Relaxed structures: NiZn2Al6

Films of NiZn2Al6 with (10-10) faces were cut to different thicknesses. Each has the bulk's composition, and bare surfaces. Indices refer to the conventional cell of the ordered crystal (P-62m). The in-plane lattice was held at the bulk's, and all atoms relaxed.

NiZn2Al6 (P-62m), relaxed in PBEsol:
{"group": "P-62m", "cell": {"a": 6.899, "c": 3.283}, "sites": [["Al", "3f", 0, 0.6288, 0], ["Al", "3g", 0, 0.2612, 0.5], ["Ni", "1a", 0, 0, 0], ["Zn", "2d", "1/3", "2/3", 0.5]]}

NiZn2Al6 (P-62m), relaxed in r2SCAN+rVV10:
{"group": "P-62m", "cell": {"a": 6.896, "c": 3.251}, "sites": [["Al", "3f", 0, 0.6301, 0], ["Al", "3g", 0, 0.2624, 0.5], ["Ni", "1a", 0, 0, 0], ["Zn", "2d", "1/3", "2/3", 0.5]]}

The (10-10) surface of NiZn2Al6 (P-62m), 6.0 Å film, relaxed in r2SCAN:
9
Lattice="3.2628 0 0 0 6.907 0 0 0 17.4354" pbc="T T F"
Al 0 4.794 6.528
Zn 1.631 6.906 6.657
Al 1.631 2.553 7.112
Al 0 0.852 8.718
Ni 0 3.406 8.718
Al 1.631 5.225 8.718
Al 1.631 2.553 10.323
Zn 1.631 6.906 10.779
Al 0 4.794 10.907

The (10-10) surface of NiZn2Al6 (P-62m), 6.0 Å film, relaxed in PBEsol:
9
Lattice="3.2853 0 0 0 6.8973 0 0 0 17.4354" pbc="T T F"
Al 0 4.79 6.52
Zn 1.643 6.893 6.664
Al 1.643 2.55 7.106
Al 0 0.852 8.718
Ni 0 3.405 8.718
Al 1.643 5.213 8.718
Al 1.643 2.55 10.329
Zn 1.643 6.893 10.771
Al 0 4.79 10.915

The (10-10) surface of NiZn2Al6 (P-62m), 6.0 Å film, relaxed in r2SCAN+rVV10:
9
Lattice="3.2509 0 0 0 6.8965 0 0 0 17.4354" pbc="T T F"
Al 0 4.787 6.525
Zn 1.625 6.895 6.657
Al 1.625 2.548 7.109
Al 0 0.85 8.718
Ni 0 3.4 8.718
Al 1.625 5.22 8.718
Al 1.625 2.548 10.327
Zn 1.625 6.895 10.778
Al 0 4.787 10.91

The (10-10) surface of NiZn2Al6 (P-62m), 11.9 Å film, relaxed in r2SCAN:
18
Lattice="3.2628 0 0 0 6.907 0 0 0 23.4086" pbc="T T F"
Zn 1.631 0.012 6.614
Al 0 4.819 6.554
Al 1.631 2.556 7.074
Al 0 0.88 8.682
Ni 0 3.428 8.713
Al 1.631 5.243 8.745
Al 1.631 2.537 10.259
Zn 1.631 6.891 10.699
Al 0 4.715 10.947
Al 0 1.261 12.462
Zn 1.631 3.437 12.71
Al 1.631 5.99 13.15
Al 1.631 1.79 14.664
Al 0 4.334 14.726
Ni 0 6.882 14.696
Al 1.631 6.01 16.334
Zn 1.631 3.466 16.795
Al 0 1.366 16.854

The (10-10) surface of NiZn2Al6 (P-62m), 11.9 Å film, relaxed in PBEsol:
18
Lattice="3.2853 0 0 0 6.8973 0 0 0 23.4086" pbc="T T F"
Zn 1.643 0.009 6.633
Al 0 4.814 6.552
Al 1.643 2.553 7.075
Al 0 0.873 8.691
Ni 0 3.424 8.712
Al 1.643 5.228 8.749
Al 1.643 2.538 10.255
Zn 1.643 6.883 10.7
Al 0 4.716 10.956
Al 0 1.267 12.453
Zn 1.643 3.434 12.708
Al 1.643 5.986 13.153
Al 1.643 1.78 14.66
Al 0 4.321 14.718
Ni 0 6.873 14.697
Al 1.643 6.001 16.333
Zn 1.643 3.457 16.776
Al 0 1.366 16.856

The (10-10) surface of NiZn2Al6 (P-62m), 11.9 Å film, relaxed in r2SCAN+rVV10:
18
Lattice="3.2509 0 0 0 6.8965 0 0 0 23.4086" pbc="T T F"
Zn 1.625 0.012 6.618
Al 0 4.81 6.555
Al 1.625 2.551 7.075
Al 0 0.877 8.686
Ni 0 3.423 8.717
Al 1.625 5.239 8.747
Al 1.625 2.532 10.264
Zn 1.625 6.881 10.7
Al 0 4.709 10.95
Al 0 1.261 12.459
Zn 1.625 3.432 12.708
Al 1.625 5.98 13.145
Al 1.625 1.791 14.661
Al 0 4.325 14.722
Ni 0 6.871 14.692
Al 1.625 5.999 16.334
Zn 1.625 3.46 16.79
Al 0 1.362 16.854

The (10-10) surface of NiZn2Al6 (P-62m), 17.9 Å film, relaxed in r2SCAN:
27
Lattice="3.2628 0 0 0 6.907 0 0 0 29.3819" pbc="T T F"
Al 0 4.819 6.536
Zn 1.631 0.023 6.597
Al 1.631 2.562 7.056
Al 0 0.884 8.677
Ni 0 3.435 8.7
Al 1.631 5.256 8.726
Al 1.631 2.541 10.254
Zn 1.631 6.899 10.695
Al 0 4.714 10.928
Al 0 1.269 12.472
Zn 1.631 3.439 12.694
Al 1.631 5.991 13.126
Al 1.631 1.8 14.691
Al 0 4.34 14.691
Ni 0 6.895 14.691
Al 1.631 5.991 16.256
Zn 1.631 3.439 16.687
Al 0 1.269 16.91
Al 0 4.714 18.454
Zn 1.631 6.899 18.687
Al 1.631 2.541 19.127
Al 0 0.884 20.705
Ni 0 3.435 20.682
Al 1.631 5.256 20.656
Al 1.631 2.562 22.326
Zn 1.631 0.023 22.785
Al 0 4.819 22.846

The (10-10) surface of NiZn2Al6 (P-62m), 17.9 Å film, relaxed in PBEsol:
27
Lattice="3.2853 0 0 0 6.8973 0 0 0 29.3819" pbc="T T F"
Al 0 4.817 6.542
Zn 1.643 0.019 6.621
Al 1.643 2.559 7.064
Al 0 0.876 8.689
Ni 0 3.431 8.705
Al 1.643 5.242 8.737
Al 1.643 2.542 10.252
Zn 1.643 6.891 10.701
Al 0 4.714 10.942
Al 0 1.273 12.466
Zn 1.643 3.433 12.696
Al 1.643 5.984 13.132
Al 1.643 1.79 14.691
Al 0 4.324 14.691
Ni 0 6.885 14.691
Al 1.643 5.984 16.25
Zn 1.643 3.433 16.686
Al 0 1.273 16.916
Al 0 4.714 18.44
Zn 1.643 6.891 18.681
Al 1.643 2.542 19.13
Al 1.643 5.242 20.645
Al 0 0.876 20.693
Ni 0 3.431 20.677
Al 1.643 2.559 22.318
Zn 1.643 0.019 22.761
Al 0 4.817 22.84

The (10-10) surface of NiZn2Al6 (P-62m), 17.9 Å film, relaxed in r2SCAN+rVV10:
27
Lattice="3.2509 0 0 0 6.8965 0 0 0 29.3819" pbc="T T F"
Al 0 4.809 6.539
Zn 1.625 0.022 6.605
Al 1.625 2.556 7.059
Al 0 0.881 8.684
Ni 0 3.429 8.708
Al 1.625 5.251 8.733
Al 1.625 2.536 10.263
Zn 1.625 6.889 10.701
Al 0 4.709 10.935
Al 0 1.269 12.473
Zn 1.625 3.434 12.697
Al 1.625 5.981 13.126
Al 1.625 1.801 14.691
Al 0 4.331 14.691
Ni 0 6.886 14.691
Al 1.625 5.981 16.256
Zn 1.625 3.434 16.685
Al 0 1.269 16.909
Al 0 4.709 18.447
Zn 1.625 6.889 18.681
Al 1.625 2.536 19.118
Al 1.625 5.251 20.649
Al 0 0.881 20.698
Ni 0 3.429 20.674
Al 1.625 2.556 22.323
Zn 1.625 0.022 22.777
Al 0 4.809 22.842
